Computed properties of Mg5Mn2Se3Te4 (R3m)

This crystal was derived from Cd5Zn2Se3Te4 (R3m; itself made from CdTe by substitution) by replacing Cd by Mg, then replacing Zn by Mn.

We optimised the atoms and lattice with plane-wave HSE06 in VASP, keeping the symmetry. For comparison we relaxed it with r2SCAN (VASP) and the machine-learned potential PET-OMat-S+D3(BJ).

Computing times, on virtual CPUs of a shared Intel Xeon server
Method | k-points | One run
HSE06 (VASP) | 3×3×3 | 49 min on 16 CPUs
r2SCAN (VASP) | 6×6×6 | 11 min on 16 CPUs
PET-OMat-S+D3(BJ) | n/a | under 1 s on 1 CPU
One run is the wall time to compute the 14-atom cell from scratch, at fixed geometry with those k-points, plus any analysis of its bands, orbitals and charges, which differs between methods. Semilocal runs correct the energies, forces and stresses of HSE06 (VASP) for a coarse k-mesh, and a single run's time leaves them out.

Spin-orbit coupling is left out of the properties listed below, though the crystal holds Te. The formation energy's elemental references include antiferromagnetic fcc Mn. The HSE06 k-mesh is coarse, which can put its gap about 0.1 eV off. The spins were started parallel, and another order may lie lower.

data_Mg5Mn2Se3Te4
_symmetry_space_group_name_H-M 'R3m'
_symmetry_Int_Tables_number 160
_cell_length_a 4.4
_cell_length_b 4.4
_cell_length_c 75.607
_cell_angle_alpha 90
_cell_angle_beta 90
_cell_angle_gamma 120
loop_
_atom_site_label
_atom_site_fract_x
_atom_site_fract_y
_atom_site_fract_z
Mn1 0 0 0.4258
Mn2 0 0 0.5774
Se1 0 0 0.0322
Se2 0 0 0.6112
Se3 0 0 0.3216
Mg1 0 0 0.9981
Mg2 0 0 0.7086
Mg3 0 0 0.1427
Mg4 0 0 0.8602
Mg5 0 0 0.2876
Te1 0 0 0.7456
Te2 0 0 0.4622
Te3 0 0 0.1797
Te4 0 0 0.8971

Method | Band gap (eV) | Formation energy (eV/atom) | Spin moment per atom (μB) | Volume per atom (Å³)
HSE06 | 1.72 | −1.083 | 0.71 | 30.18
r2SCAN | 1.09 | −1.070 | 0.71 | 29.98
PET-OMat-S+D3(BJ) | n/a | −0.751 | n/a | 29.17

In HSE06 the valence edge is mainly Te p. PBEsol in the program VASP disagrees on the band gap, giving 0.07 eV. r2SCAN-L in the program VASP has no result, as it failed a test of convergence.

At 0 K, PET-OMat-S+D3(BJ) finds no imaginary vibration in a supercell of 56 atoms.